Relaxed structures: TaAs

Films of TaAs with (110) faces were cut to different thicknesses. Each has the bulk's composition, and bare surfaces. The in-plane lattice was held at the bulk's, and all atoms relaxed.

The (110) surface of TaAs (I41md), 3.6 Å film, relaxed in r2SCAN (VASP):
6
Lattice="6.3586 0.0216 0 -1.8786 4.4908 0 0 0 15.4268" pbc="T T F"
As 0.027 2.763 6.193
Ta 6.303 0.13 6.957
As 2.992 2.571 7.713
Ta 1.239 4.476 7.713
Ta 5.458 2.151 8.469
As 1.047 0.324 9.233

The (110) surface of TaAs (I41md), 4.9 Å film, relaxed in r2SCAN (VASP):
8
Lattice="6.3586 0.0216 0 -1.8786 4.4908 0 0 0 16.6402" pbc="T T F"
As -0.093 2.76 6.306
Ta 0.031 0.169 7.09
As 3.169 2.448 7.161
Ta 1.285 4.375 7.837
Ta 5.404 2.14 8.803
As 0.929 0.192 9.479
Ta 2.271 2.425 9.55
As 4.026 0.526 10.334

The (110) surface of TaAs (I41md), 6.1 Å film, relaxed in r2SCAN (VASP):
10
Lattice="6.3586 0.0216 0 -1.8786 4.4908 0 0 0 17.8535" pbc="T T F"
As -0.12 2.869 6.34
Ta 6.093 0.286 6.776
As 3.188 2.49 7.415
Ta 1.436 4.402 7.909
As 0.962 0.402 8.927
Ta 5.418 2.267 8.927
Ta 2.264 2.422 9.944
As 4.012 0.522 10.439
Ta 4.482 4.138 11.078
As 0.08 2.391 11.514

The (110) surface of TaAs (I41md), 7.3 Å film, relaxed in r2SCAN (VASP):
12
Lattice="6.3586 0.0216 0 -1.8786 4.4908 0 0 0 19.0669" pbc="T T F"
As -0.157 2.775 6.282
Ta 6.238 0.233 6.802
As 3.148 2.498 7.485
Ta 1.373 4.367 7.735
Ta -0.897 2.206 8.903
As 1.002 0.314 8.996
As 4.182 0.325 10.071
Ta 2.282 2.217 10.164
Ta -1.806 4.357 11.332
As -0.032 2.487 11.582
Ta 3.058 0.223 12.265
As 3.022 2.786 12.785
